Relaxed structures: ZrTiN2O

A uniaxial stress strained ZrTiN2O along [100]. Positive strain is tensile. Indices refer to the conventional cell of the ordered crystal (Cm). The atoms and the rest of the lattice relaxed, so that the only stress is the imposed one.

ZrTiN2O (Cm), -1.6% uniaxial strain along [100], relaxed in PBEsol (VASP):
{"group": "Cm", "cell": {"a": 12.906, "b": 3.199, "c": 8.023, "beta": 102.15}, "sites": [["N", "2a", 0.0402, 0.5, 0.6571], ["N", "2a", 0.1231, 0, 0.2898], ["N", "2a", 0.1679, 0, 0.9546], ["N", "2a", 0.3311, 0.5, 0.0506], ["N", "2a", 0.3794, 0.5, 0.7216], ["N", "2a", 0.4676, 0, 0.3379], ["O", "2a", 0.0014, 0.5, 0.0038], ["O", "2a", 0.2075, 0, 0.61], ["O", "2a", 0.2857, 0.5, 0.382], ["Ti", "2a", 0.0349, 0, 0.7947], ["Ti", "2a", 0.1254, 0.5, 0.4711], ["Ti", "2a", 0.4706, 0.5, 0.198], ["Zr", "2a", 0.1833, 0.5, 0.1273], ["Zr", "2a", 0.3145, 0, 0.8779], ["Zr", "2a", 0.3673, 0, 0.5237]]}

ZrTiN2O (Cm), -0.8% uniaxial strain along [100], relaxed in PBEsol (VASP):
{"group": "Cm", "cell": {"a": 13.011, "b": 3.189, "c": 8.001, "beta": 102.23}, "sites": [["N", "2a", 0.0401, 0.5, 0.6576], ["N", "2a", 0.1226, 0, 0.2904], ["N", "2a", 0.1679, 0, 0.9543], ["N", "2a", 0.3312, 0.5, 0.0509], ["N", "2a", 0.3797, 0.5, 0.7213], ["N", "2a", 0.4677, 0, 0.3376], ["O", "2a", 0.0017, 0.5, 0.0032], ["O", "2a", 0.2081, 0, 0.6105], ["O", "2a", 0.2857, 0.5, 0.3814], ["Ti", "2a", 0.0341, 0, 0.7964], ["Ti", "2a", 0.1252, 0.5, 0.4717], ["Ti", "2a", 0.471, 0.5, 0.1969], ["Zr", "2a", 0.1839, 0.5, 0.1277], ["Zr", "2a", 0.3135, 0, 0.877], ["Zr", "2a", 0.3677, 0, 0.5233]]}

ZrTiN2O (Cm), +0.8% uniaxial strain along [100], relaxed in PBEsol (VASP):
{"group": "Cm", "cell": {"a": 13.221, "b": 3.168, "c": 7.959, "beta": 102.4}, "sites": [["N", "2a", 0.0398, 0.5, 0.6583], ["N", "2a", 0.1217, 0, 0.2918], ["N", "2a", 0.1679, 0, 0.9535], ["N", "2a", 0.3313, 0.5, 0.0514], ["N", "2a", 0.3802, 0.5, 0.7207], ["N", "2a", 0.4677, 0, 0.3369], ["O", "2a", 0.0025, 0.5, 0.0026], ["O", "2a", 0.2089, 0, 0.6115], ["O", "2a", 0.2857, 0.5, 0.3803], ["Ti", "2a", 0.0327, 0, 0.7993], ["Ti", "2a", 0.1247, 0.5, 0.4726], ["Ti", "2a", 0.4718, 0.5, 0.1947], ["Zr", "2a", 0.185, 0.5, 0.1284], ["Zr", "2a", 0.3115, 0, 0.8754], ["Zr", "2a", 0.3685, 0, 0.5225]]}

ZrTiN2O (Cm), +1.6% uniaxial strain along [100], relaxed in PBEsol (VASP):
{"group": "Cm", "cell": {"a": 13.326, "b": 3.159, "c": 7.94, "beta": 102.48}, "sites": [["N", "2a", 0.0397, 0.5, 0.6587], ["N", "2a", 0.1213, 0, 0.2923], ["N", "2a", 0.1679, 0, 0.9531], ["N", "2a", 0.3314, 0.5, 0.0516], ["N", "2a", 0.3804, 0.5, 0.7205], ["N", "2a", 0.4678, 0, 0.3367], ["O", "2a", 0.003, 0.5, 0.0024], ["O", "2a", 0.2091, 0, 0.6117], ["O", "2a", 0.2858, 0.5, 0.3798], ["Ti", "2a", 0.0321, 0, 0.8005], ["Ti", "2a", 0.1244, 0.5, 0.4732], ["Ti", "2a", 0.4721, 0.5, 0.1939], ["Zr", "2a", 0.1855, 0.5, 0.1287], ["Zr", "2a", 0.3106, 0, 0.8748], ["Zr", "2a", 0.3689, 0, 0.5221]]}

ZrTiN2O (Cm), +1.6% uniaxial strain along [100], other dimensions held, relaxed in PBEsol (VASP):
{"group": "Cm", "cell": {"a": 13.326, "b": 3.178, "c": 7.985, "beta": 102.51}, "sites": [["N", "2a", 0.0397, 0.5, 0.6587], ["N", "2a", 0.1212, 0, 0.2922], ["N", "2a", 0.1679, 0, 0.9539], ["N", "2a", 0.3313, 0.5, 0.0506], ["N", "2a", 0.3806, 0.5, 0.7204], ["N", "2a", 0.4677, 0, 0.3369], ["O", "2a", 0.003, 0.5, 0.003], ["O", "2a", 0.2091, 0, 0.6114], ["O", "2a", 0.2859, 0.5, 0.3799], ["Ti", "2a", 0.0324, 0, 0.7995], ["Ti", "2a", 0.1243, 0.5, 0.4726], ["Ti", "2a", 0.472, 0.5, 0.1948], ["Zr", "2a", 0.1853, 0.5, 0.1283], ["Zr", "2a", 0.311, 0, 0.8753], ["Zr", "2a", 0.3685, 0, 0.5225]]}
